Relaxed structures from a DFT study of As on Ga's site in GaP (F-43m)

They can include metastable forms and reference structures, such as a clean host or a free molecule. Learned potentials proposed many of the starting structures, and made any amorphous part.

A periodic cell (AsGa26P27, charge -4), relaxed in HSE06:
54
Lattice="-8.178 0 8.178 0 8.178 8.178 -8.178 8.178 0" pbc="T T T"
Ga -5.501 2.782 2.749
Ga -8.149 10.856 2.729
P -4.117 4.152 4.11
P -6.853 6.855 4.072
P -9.601 9.564 4.108
Ga -2.758 2.779 5.489
Ga -5.492 5.522 5.482
Ga -8.221 8.203 5.457
Ga -6.048 0.38 6.049
P -6.848 4.128 6.849
P -9.592 6.825 6.822
P -4.081 6.852 6.848
P -6.841 9.556 6.838
P -9.536 12.322 6.805
P -12.326 9.647 6.888
Ga -8.22 5.483 8.223
Ga -10.978 8.198 8.185
Ga -5.464 8.201 8.218
Ga -2.722 10.85 8.158
Ga -8.208 10.957 8.201
Ga -10.846 13.69 8.248
Ga -13.706 10.926 8.307
P -15.17 9.489 9.43
P -9.463 15.157 9.448
P -12.336 6.846 9.542
P -12.254 12.27 9.526
P -6.816 12.327 9.525
P -9.572 4.088 9.578
P -6.821 6.825 9.599
P -9.55 9.537 9.553
P -4.116 9.562 9.601
Ga -13.725 8.301 10.84
Ga -8.259 13.693 10.837
Ga -10.912 5.519 10.908
Ga -10.923 10.908 10.927
Ga -13.609 13.566 10.911
Ga -10.874 16.309 10.871
Ga -8.186 8.199 10.984
P -12.157 14.884 12.164
P -9.546 6.843 12.337
P -12.285 9.534 12.289
P -6.89 9.65 12.331
P -15.05 12.254 12.276
P -9.519 12.266 12.259
Ga -13.634 10.938 13.639
Ga -10.904 13.561 13.613
Ga -10.844 8.297 13.728
Ga -8.309 10.919 13.718
Ga -16.158 13.837 13.745
P -13.737 14.655 13.737
P -12.262 12.244 15.056
P -9.428 9.47 15.187
As -15.721 15.327 15.719
Ga -13.738 13.837 16.146

A periodic cell (AsGa26P27, charge -3, net moment 1 μB), relaxed in HSE06:
54
Lattice="-8.178 0 8.178 0 8.178 8.178 -8.178 8.178 0" pbc="T T T"
Ga -5.462 2.8 2.675
P -4.094 4.14 4.08
P -6.842 6.855 4.068
P -9.552 9.58 4.063
Ga -5.338 0.235 5.368
Ga -2.706 2.779 5.447
Ga -8.205 8.22 5.441
Ga -8.245 2.713 5.542
Ga -5.468 5.514 5.453
Ga -0.05 5.649 5.618
P -6.823 4.131 6.828
P -9.558 6.846 6.823
P -4.081 6.849 6.829
P -6.83 9.563 6.83
P -9.582 12.299 6.84
P -12.248 9.666 6.855
As -7.863 15.217 7.792
Ga -8.202 5.476 8.206
Ga -13.714 5.622 8.163
Ga -10.927 8.219 8.181
Ga -5.445 8.214 8.2
Ga -8.201 10.943 8.182
Ga -5.54 2.734 8.274
Ga -10.939 13.643 8.251
P -15.142 9.456 9.392
P -4.07 9.578 9.549
P -6.845 12.335 9.523
P -9.542 15.024 9.507
P -9.545 4.082 9.557
P -6.816 6.841 9.567
P -12.299 6.892 9.565
P -9.552 9.576 9.563
P -12.326 12.29 9.59
Ga -10.896 5.502 10.886
Ga -8.176 8.212 10.934
Ga -13.715 8.318 10.854
Ga -16.265 10.869 10.858
Ga -10.939 10.936 10.944
Ga -8.257 13.66 10.907
Ga -10.86 16.34 10.861
Ga -13.678 13.642 11.005
P -6.831 9.655 12.246
P -12.225 15.043 12.244
P -9.572 6.883 12.291
P -12.3 9.568 12.303
P -15.104 12.278 12.303
P -9.559 12.279 12.319
Ga -13.646 10.985 13.645
Ga -10.861 8.303 13.704
Ga -10.967 13.633 13.672
P -14.193 14.559 14.188
P -9.366 9.406 15.14
P -12.243 12.239 15.089
Ga -10.816 10.839 16.289

A periodic cell (AsGa26P27, charge -2, net moment 2 μB), relaxed in HSE06:
54
Lattice="-8.178 0 8.178 0 8.178 8.178 -8.178 8.178 0" pbc="T T T"
Ga -5.489 2.83 2.675
Ga -2.824 0.096 2.807
P -4.086 4.146 4.077
P -6.83 6.856 4.067
P -9.546 9.616 4.093
Ga -5.352 0.109 5.346
Ga -5.465 5.502 5.444
Ga -8.188 8.223 5.431
Ga -2.682 2.833 5.476
P -6.813 4.103 6.802
P -9.537 6.843 6.801
P -4.087 6.851 6.816
P -12.241 9.624 6.8
P -6.819 9.58 6.81
P -9.507 12.396 6.84
Ga -5.512 2.704 8.21
Ga -8.177 5.464 8.167
Ga -2.765 5.495 8.239
Ga -10.907 8.22 8.152
Ga -5.445 8.219 8.178
Ga -8.174 10.973 8.166
As -8.035 15.517 8.278
P -15.089 9.476 9.422
P -9.539 4.099 9.529
P -6.812 6.84 9.531
P -12.272 6.854 9.51
P -9.532 9.581 9.521
P -4.11 9.615 9.537
P -12.297 12.242 9.526
P -6.841 12.39 9.498
P -9.8 14.966 9.781
Ga -8.133 2.696 10.825
Ga -13.679 8.252 10.837
Ga -10.896 5.5 10.877
Ga -5.451 5.453 10.892
Ga -8.165 8.22 10.897
Ga -10.915 10.918 10.916
Ga -8.25 13.663 10.932
P -6.807 9.617 12.235
P -14.994 12.237 12.217
P -9.524 6.849 12.257
P -12.25 9.511 12.268
P -9.528 12.229 12.312
P -12.27 15.001 12.257
Ga -8.108 5.486 13.575
Ga -13.605 10.917 13.603
Ga -10.903 13.63 13.622
Ga -10.826 8.242 13.695
Ga -8.219 10.845 13.709
P -14.718 14.946 14.7
P -12.205 12.218 14.994
P -9.38 9.403 15.139
Ga -10.81 10.838 16.302
Ga -13.58 13.657 16.27

A periodic cell (AsGa26P27, charge +2), relaxed in DD-RSH-CAM:
54
Lattice="-8.178 0 8.178 0 8.178 8.178 -8.178 8.178 0" pbc="T T T"
Ga -2.752 2.754 0.047
Ga -5.433 5.433 0.058
Ga -2.741 0.048 2.743
Ga -5.443 2.721 2.732
Ga -8.119 5.433 2.747
Ga -2.73 5.436 2.732
Ga -0.048 2.752 2.752
Ga -5.425 8.121 2.754
P -4.087 4.079 4.091
P -6.81 6.813 4.11
P -9.533 9.535 4.104
Ga -5.436 0.05 5.436
Ga -2.73 2.722 5.449
Ga -8.13 2.753 5.426
Ga -5.444 5.437 5.449
Ga -0.056 5.433 5.433
Ga -2.755 8.123 5.422
Ga -10.899 5.471 5.456
Ga -8.175 8.177 5.468
Ga -5.465 10.904 5.463
P -6.819 4.1 6.82
P -9.54 6.818 6.817
P -4.104 6.816 6.814
P -12.253 9.536 6.823
P -6.814 9.541 6.816
P -9.54 12.248 6.818
Ga -5.428 2.75 8.131
Ga -2.744 5.434 8.124
As -8.178 0.018 8.175
Ga -8.178 5.47 8.178
Ga -10.889 8.177 8.181
Ga -5.466 8.178 8.176
Ga -8.177 10.89 8.179
P -9.535 4.1 9.536
P -12.248 6.813 9.545
P -6.816 6.818 9.54
P -14.992 9.533 9.545
P -9.541 9.542 9.541
P -4.099 9.535 9.534
P -6.813 12.246 9.543
P -9.52 15.003 9.526
P -12.262 12.277 9.552
Ga -5.456 5.47 10.898
Ga -8.18 8.178 10.888
Ga -10.894 10.904 10.891
P -9.542 6.815 12.249
P -6.821 9.537 12.254
P -12.268 9.564 12.266
P -14.98 12.278 12.272
P -9.554 12.277 12.261
P -12.268 14.994 12.268
P -9.544 9.537 14.99
P -12.273 12.279 14.98
P -15.008 15.001 15.011

A periodic cell (AsGa26P27, charge +1, net moment 1 μB), relaxed in DD-RSH-CAM:
54
Lattice="-8.178 0 8.178 0 8.178 8.178 -8.178 8.178 0" pbc="T T T"
Ga -2.73 2.731 0.042
Ga -5.459 2.747 2.719
Ga -0.039 2.74 2.736
Ga -8.172 5.443 2.746
Ga -2.734 5.457 2.731
Ga -5.444 8.147 2.733
Ga -2.77 0.034 2.768
P -4.089 4.09 4.089
P -6.824 6.819 4.095
P -9.546 9.545 4.101
Ga -5.41 0.034 5.408
Ga -8.135 2.732 5.448
Ga -5.447 5.457 5.443
Ga -2.729 8.14 5.45
Ga -2.72 2.744 5.457
Ga -10.899 5.454 5.456
Ga -8.182 8.184 5.46
Ga -5.454 10.901 5.456
P -6.812 4.107 6.814
P -9.542 6.816 6.814
P -4.099 6.816 6.823
P -12.254 9.546 6.81
P -6.816 9.545 6.816
P -9.534 12.283 6.823
Ga -5.441 2.74 8.14
Ga -13.609 5.443 8.183
Ga -2.752 5.44 8.17
Ga -8.178 5.466 8.177
Ga -10.896 8.184 8.174
Ga -5.462 8.184 8.18
Ga -8.179 10.907 8.177
As -8.164 16.303 8.193
P -9.542 4.106 9.543
P -12.26 6.818 9.532
P -6.814 6.816 9.542
P -9.54 9.545 9.54
P -4.104 9.546 9.546
P -14.995 9.561 9.537
P -12.277 12.256 9.548
P -6.823 12.285 9.532
P -9.628 14.98 9.617
Ga -5.457 5.455 10.899
Ga -8.175 8.184 10.894
Ga -10.9 10.901 10.901
P -9.533 6.816 12.258
P -12.262 9.54 12.271
P -6.809 9.545 12.252
P -14.986 12.255 12.258
P -9.543 12.252 12.281
P -12.267 14.977 12.267
Ga -8.187 5.44 13.605
P -14.917 14.982 14.908
P -9.52 9.534 15.014
P -12.252 12.252 14.99

A periodic cell (AsGa26P27), relaxed in DD-RSH-CAM:
54
Lattice="-8.178 0 8.178 0 8.178 8.178 -8.178 8.178 0" pbc="T T T"
Ga -2.697 2.693 0.034
Ga -0.026 2.727 2.721
Ga -5.479 2.784 2.698
Ga -5.464 8.173 2.711
Ga -2.809 0.041 2.795
P -4.096 4.111 4.084
P -6.836 6.824 4.079
P -9.555 9.561 4.106
Ga -5.381 0.043 5.371
Ga -5.462 5.472 5.443
Ga -8.146 2.692 5.481
Ga -2.712 2.778 5.464
Ga -2.692 8.148 5.485
Ga -8.187 8.192 5.454
P -6.816 4.104 6.813
P -9.549 6.817 6.808
P -4.098 6.816 6.827
P -12.246 9.563 6.8
P -6.823 9.557 6.816
P -9.53 12.326 6.827
Ga -5.454 2.729 8.15
Ga -8.18 5.468 8.174
Ga -2.763 5.453 8.213
Ga -10.901 8.193 8.17
Ga -5.465 8.19 8.179
Ga -8.182 10.933 8.174
As -8.121 16.182 8.235
P -9.54 4.106 9.539
P -12.273 6.821 9.52
P -6.813 6.815 9.546
P -15.007 9.578 9.521
P -9.538 9.558 9.534
P -12.284 12.232 9.545
P -6.839 12.336 9.517
P -4.12 9.561 9.55
P -9.738 14.977 9.697
Ga -10.911 5.47 10.897
Ga -8.176 8.192 10.894
Ga -10.905 10.894 10.918
Ga -13.635 13.615 10.901
Ga -8.233 13.642 10.921
P -6.804 9.562 12.238
P -9.526 6.814 12.258
P -12.251 9.504 12.283
P -14.992 12.231 12.252
P -9.526 12.223 12.301
P -12.267 14.96 12.268
Ga -13.617 10.894 13.629
Ga -16.319 13.633 13.598
Ga -10.9 13.609 13.633
P -14.832 14.98 14.802
P -12.231 12.223 15.007
P -9.465 9.483 15.073
Ga -13.609 13.639 16.303

A periodic cell (AsGa26P27, charge -1, net moment 1 μB), relaxed in DD-RSH-CAM:
54
Lattice="-8.178 0 8.178 0 8.178 8.178 -8.178 8.178 0" pbc="T T T"
As -7.762 7.644 0.408
P -4.107 4.123 4.071
P -6.842 6.842 4.074
P -9.576 9.565 4.082
Ga -2.726 2.783 5.448
Ga -5.474 5.487 5.438
Ga -8.202 8.202 5.441
P -6.835 4.103 6.785
P -9.558 6.824 6.798
P -4.099 6.84 6.804
P -12.269 9.569 6.78
P -6.832 9.562 6.805
P -9.543 12.333 6.815
Ga -5.478 2.739 8.139
Ga -8.192 5.459 8.164
Ga -2.782 5.469 8.199
Ga -10.914 8.202 8.155
Ga -5.464 8.198 8.172
Ga -8.191 10.938 8.164
P -9.568 4.102 9.52
P -12.278 6.839 9.515
P -6.83 6.826 9.527
P -9.55 9.562 9.525
P -4.124 9.595 9.521
P -12.298 12.24 9.534
P -6.853 12.344 9.503
P -14.959 9.587 9.566
P -9.741 14.952 9.7
Ga -8.214 2.735 10.874
Ga -5.475 5.446 10.884
Ga -10.914 5.485 10.885
Ga -13.612 8.201 10.919
Ga -8.184 8.199 10.894
Ga -2.831 8.228 10.931
Ga -10.913 10.91 10.918
Ga -5.496 10.97 10.861
Ga -8.237 13.64 10.927
P -6.836 9.596 12.236
P -15.002 12.238 12.239
P -12.29 14.979 12.246
P -9.55 6.84 12.261
P -12.228 9.524 12.305
P -9.536 12.225 12.309
Ga -5.422 8.233 13.528
Ga -8.157 5.47 13.58
Ga -13.616 10.909 13.621
Ga -10.919 13.616 13.615
Ga -10.816 8.234 13.72
Ga -8.238 10.831 13.706
P -14.826 14.952 14.8
P -12.222 12.223 14.998
P -9.366 9.395 15.172
Ga -10.83 10.831 16.299
Ga -13.601 13.635 16.299

A periodic cell (AsGa26P27, charge -2), relaxed in DD-RSH-CAM:
54
Lattice="-8.178 0 8.178 0 8.178 8.178 -8.178 8.178 0" pbc="T T T"
Ga -5.448 2.806 2.681
Ga -10.877 8.193 2.752
P -4.077 4.131 4.083
P -6.831 6.861 4.061
P -9.52 9.602 4.073
Ga -5.301 0.17 5.417
Ga -5.47 5.496 5.436
Ga -8.191 8.22 5.444
Ga -8.151 2.704 5.499
Ga -2.697 2.768 5.46
Ga -10.898 5.442 5.48
Ga -0.142 5.668 5.635
P -6.799 4.114 6.829
P -9.527 6.836 6.828
P -4.092 6.836 6.81
P -6.81 9.566 6.822
P -12.236 9.661 6.881
P -9.591 12.302 6.871
As -8.279 15.623 7.669
Ga -13.518 5.466 8.142
Ga -10.772 2.626 8.203
Ga -8.177 5.462 8.203
Ga -2.804 5.455 8.249
Ga -10.895 8.215 8.182
Ga -5.444 8.2 8.187
Ga -8.178 10.942 8.171
Ga -13.711 10.905 8.299
P -15.171 9.482 9.387
P -6.819 12.358 9.499
P -9.644 15.027 9.539
P -9.508 4.074 9.575
P -6.795 6.825 9.566
P -12.279 6.879 9.553
P -9.527 9.585 9.559
P -4.076 9.559 9.56
P -12.339 12.287 9.614
Ga -13.738 8.303 10.809
Ga -10.896 5.482 10.867
Ga -8.159 8.206 10.907
Ga -16.211 10.895 10.891
Ga -10.927 10.93 10.931
Ga -8.23 13.694 10.881
Ga -13.676 13.642 11.037
P -9.572 6.868 12.231
P -6.777 9.598 12.242
P -12.321 9.562 12.259
P -9.512 12.261 12.291
P -12.209 15.024 12.287
P -15.117 12.33 12.356
Ga -10.922 8.233 13.612
Ga -13.654 10.981 13.619
P -14.424 14.68 14.471
P -9.429 9.394 15.024
P -12.153 12.167 15.039

A periodic cell (AsGa26P27, charge -4), relaxed in DD-RSH-CAM:
54
Lattice="-8.178 0 8.178 0 8.178 8.178 -8.178 8.178 0" pbc="T T T"
Ga -5.496 2.786 2.747
Ga -8.149 10.851 2.724
P -4.119 4.16 4.11
P -6.852 6.857 4.067
P -9.601 9.565 4.107
Ga -2.758 2.782 5.483
Ga -5.494 5.526 5.484
Ga -8.22 8.202 5.456
Ga -6.055 0.383 6.055
P -6.848 4.125 6.848
P -9.593 6.825 6.821
P -4.076 6.855 6.846
P -6.843 9.556 6.84
P -9.535 12.325 6.801
P -12.321 9.646 6.883
Ga -8.219 5.483 8.223
Ga -10.979 8.195 8.186
Ga -5.463 8.2 8.218
Ga -2.717 10.845 8.16
Ga -8.209 10.957 8.201
Ga -10.844 13.694 8.249
Ga -13.707 10.923 8.306
P -15.188 9.479 9.41
P -9.452 15.171 9.435
P -12.341 6.843 9.541
P -12.253 12.272 9.529
P -6.814 12.33 9.523
P -9.571 4.088 9.577
P -6.82 6.826 9.601
P -9.549 9.534 9.553
P -4.115 9.563 9.601
Ga -13.731 8.306 10.832
Ga -8.262 13.697 10.834
Ga -10.911 5.521 10.906
Ga -10.922 10.906 10.927
Ga -13.609 13.57 10.918
Ga -10.872 16.31 10.869
Ga -8.187 8.196 10.986
P -12.167 14.901 12.174
P -9.546 6.839 12.342
P -12.283 9.53 12.288
P -6.885 9.651 12.325
P -15.051 12.25 12.274
P -9.52 12.267 12.259
Ga -13.633 10.935 13.638
Ga -10.911 13.564 13.613
Ga -10.835 8.302 13.734
Ga -8.31 10.913 13.72
Ga -16.158 13.83 13.748
P -13.743 14.649 13.743
P -12.259 12.24 15.058
P -9.409 9.459 15.208
As -15.73 15.327 15.729
Ga -13.74 13.83 16.146

A periodic cell (AsGa26P27, charge -3, net moment 1 μB), relaxed in DD-RSH-CAM:
54
Lattice="-8.178 0 8.178 0 8.178 8.178 -8.178 8.178 0" pbc="T T T"
Ga -5.463 2.801 2.674
P -4.095 4.142 4.08
P -6.842 6.856 4.064
P -9.551 9.583 4.061
Ga -5.338 0.244 5.367
Ga -2.705 2.78 5.446
Ga -8.205 8.22 5.44
Ga -5.469 5.516 5.453
Ga -8.252 2.708 5.551
Ga -0.05 5.65 5.616
P -6.823 4.13 6.827
P -9.559 6.844 6.821
P -4.077 6.85 6.829
P -6.828 9.563 6.828
P -9.58 12.302 6.84
P -12.249 9.673 6.861
As -7.851 15.219 7.789
Ga -8.202 5.474 8.207
Ga -13.715 5.624 8.165
Ga -10.928 8.217 8.181
Ga -5.444 8.214 8.2
Ga -8.201 10.941 8.182
Ga -13.727 10.908 8.281
Ga -10.933 13.648 8.255
P -15.159 9.433 9.373
P -4.068 9.582 9.548
P -6.846 12.336 9.522
P -9.53 15.043 9.496
P -9.545 4.078 9.557
P -6.814 6.839 9.568
P -12.3 6.894 9.569
P -9.553 9.577 9.565
P -12.328 12.292 9.589
Ga -13.721 8.322 10.85
Ga -16.261 10.86 10.849
Ga -10.896 5.5 10.884
Ga -8.175 8.211 10.935
Ga -10.941 10.937 10.947
Ga -8.261 13.664 10.902
Ga -10.858 16.344 10.859
Ga -13.681 13.639 11.011
P -6.837 9.661 12.247
P -12.225 15.045 12.243
P -9.576 6.884 12.29
P -12.303 9.565 12.306
P -15.115 12.277 12.305
P -9.557 12.28 12.32
Ga -13.646 10.989 13.646
Ga -10.855 8.307 13.709
Ga -10.973 13.629 13.674
P -14.189 14.559 14.181
P -12.246 12.238 15.101
P -9.348 9.385 15.157
Ga -10.807 10.83 16.286

A periodic cell (AsGa26P27, charge -2), relaxed in DD-RSH-CAM:
54
Lattice="-8.178 0 8.178 0 8.178 8.178 -8.178 8.178 0" pbc="T T T"
Ga -5.491 2.833 2.673
Ga -2.827 0.106 2.809
P -4.087 4.145 4.076
P -6.831 6.858 4.066
P -9.543 9.621 4.094
Ga -5.35 0.12 5.342
Ga -5.465 5.503 5.442
Ga -8.188 8.223 5.431
Ga -2.681 2.836 5.478
P -6.813 4.102 6.8
P -9.537 6.841 6.801
P -4.086 6.852 6.814
P -12.24 9.63 6.803
P -6.818 9.581 6.809
P -9.505 12.4 6.842
Ga -5.519 2.7 8.211
Ga -8.177 5.462 8.166
Ga -2.764 5.498 8.239
Ga -10.906 8.221 8.152
Ga -5.445 8.219 8.178
Ga -8.173 10.971 8.166
As -8.03 15.514 8.282
P -15.1 9.46 9.41
P -9.541 4.099 9.529
P -6.812 6.839 9.532
P -12.273 6.856 9.51
P -9.533 9.582 9.522
P -4.111 9.621 9.532
P -12.298 12.239 9.522
P -6.843 12.393 9.496
P -9.798 14.978 9.777
Ga -8.132 2.69 10.817
Ga -13.682 8.251 10.834
Ga -5.451 5.449 10.892
Ga -10.897 5.501 10.877
Ga -8.165 8.219 10.897
Ga -10.916 10.918 10.918
Ga -8.251 13.666 10.93
P -6.812 9.623 12.234
P -14.999 12.234 12.216
P -9.526 6.851 12.258
P -12.25 9.506 12.268
P -9.523 12.226 12.313
P -12.27 15.001 12.257
Ga -8.109 5.488 13.576
Ga -13.603 10.917 13.602
Ga -10.903 13.627 13.622
Ga -10.82 8.244 13.7
Ga -8.223 10.837 13.718
P -14.721 14.957 14.701
P -12.203 12.216 14.999
P -9.363 9.381 15.156
Ga -10.801 10.83 16.299
Ga -13.583 13.659 16.27

A periodic cell (AsGa26P27, charge -2), relaxed in r2SCAN:
54
Lattice="-8.178 0 8.178 0 8.178 8.178 -8.178 8.178 0" pbc="T T T"
Ga -5.442 2.797 2.681
Ga -10.886 8.183 2.763
P -4.087 4.133 4.086
P -6.835 6.861 4.061
P -9.529 9.584 4.089
Ga -5.303 0.16 5.421
Ga -5.475 5.502 5.436
Ga -8.142 2.709 5.494
Ga -2.692 2.78 5.456
Ga -10.893 5.449 5.47
Ga -8.192 8.212 5.453
Ga -0.127 5.664 5.624
P -6.794 4.115 6.826
P -9.54 6.839 6.831
P -4.104 6.833 6.819
P -6.817 9.574 6.823
P -12.222 9.652 6.858
P -9.583 12.308 6.865
As -8.31 15.638 7.669
Ga -13.508 5.458 8.14
Ga -10.784 2.648 8.209
Ga -2.811 5.446 8.245
Ga -8.171 5.473 8.188
Ga -10.898 8.218 8.185
Ga -5.456 8.202 8.188
Ga -8.184 10.945 8.177
Ga -13.686 10.91 8.276
P -15.135 9.523 9.426
P -12.266 6.861 9.548
P -6.81 12.354 9.501
P -9.502 4.094 9.564
P -6.799 6.826 9.569
P -4.071 9.547 9.556
P -9.529 9.579 9.562
P -12.336 12.281 9.612
P -9.665 14.998 9.562
Ga -13.717 8.284 10.815
Ga -10.892 5.479 10.877
Ga -8.156 8.21 10.911
Ga -16.235 10.907 10.911
Ga -10.925 10.933 10.923
Ga -8.228 13.68 10.894
Ga -13.667 13.647 11.024
P -9.564 6.865 12.231
P -12.315 9.571 12.249
P -6.768 9.595 12.246
P -9.521 12.249 12.293
P -15.091 12.325 12.345
P -12.219 15.022 12.294
Ga -10.944 8.217 13.595
Ga -13.646 10.974 13.618
P -14.434 14.693 14.497
P -9.471 9.418 14.996
P -12.146 12.174 15.02

A periodic cell (AsGa26P27, charge +1, atomic moments summing to 0.5 μB), relaxed in r2SCAN:
54
Lattice="-8.178 0 8.178 0 8.178 8.178 -8.178 8.178 0" pbc="T T T"
Ga -2.738 2.736 0.035
Ga -5.433 5.439 0.016
Ga -5.451 2.744 2.723
Ga -0.033 2.743 2.744
Ga -8.165 5.44 2.747
Ga -2.727 5.449 2.721
Ga -5.44 8.148 2.739
Ga -2.768 0.022 2.764
P -4.091 4.101 4.089
P -6.819 6.815 4.097
P -9.548 9.54 4.1
Ga -5.418 0.027 5.414
Ga -8.141 2.736 5.44
Ga -2.729 2.742 5.449
Ga -0.022 5.437 5.427
Ga -2.735 8.141 5.443
Ga -10.897 5.452 5.458
Ga -5.457 5.451 5.453
Ga -8.18 8.183 5.458
Ga -5.456 10.895 5.458
P -6.821 4.096 6.823
P -9.543 6.819 6.814
P -4.1 6.813 6.818
P -12.255 9.542 6.81
P -6.818 9.541 6.818
P -9.538 12.268 6.82
Ga -5.435 2.744 8.145
Ga -2.753 5.435 8.159
Ga -8.18 5.47 8.178
Ga -10.898 8.183 8.177
Ga -5.461 8.182 8.178
Ga -8.18 10.902 8.178
As -8.168 16.327 8.191
P -9.534 4.095 9.535
P -12.259 6.815 9.538
P -6.815 6.819 9.543
P -9.539 9.541 9.539
P -4.102 9.54 9.546
P -12.268 12.257 9.549
P -6.822 12.271 9.536
P -14.976 9.575 9.556
P -9.635 14.955 9.621
Ga -5.46 5.453 10.898
Ga -8.179 8.183 10.897
Ga -10.899 10.896 10.9
P -9.539 6.812 12.254
P -12.262 9.54 12.272
P -6.809 9.543 12.251
P -14.986 12.258 12.269
P -9.544 12.254 12.272
P -12.269 14.972 12.271
P -14.916 14.96 14.906
P -9.54 9.549 14.994
P -12.263 12.256 14.989
